Relaxed structures: HfSnSi2O8

In HfSnSi2O8, a fraction x of the Hf atoms was replaced by W. Every composition used one cell of 24 atoms with 2 of these sites, and the atoms and the lattice relaxed.

WSnSi2O8 (I-4m2), relaxed in PBEsol (Quantum ESPRESSO):
{"group": "I-4m2", "cell": {"a": 6.59, "c": 5.961}, "sites": [["O", "8i", 0, 0.1929, 0.3272], ["O", "8i", 0, 0.3249, 0.9456], ["Si", "2b", 0, 0, 0.5], ["Si", "2d", 0, 0.5, 0.75], ["Sn", "2a", 0, 0, 0], ["W", "2c", 0, 0.5, 0.25]]}
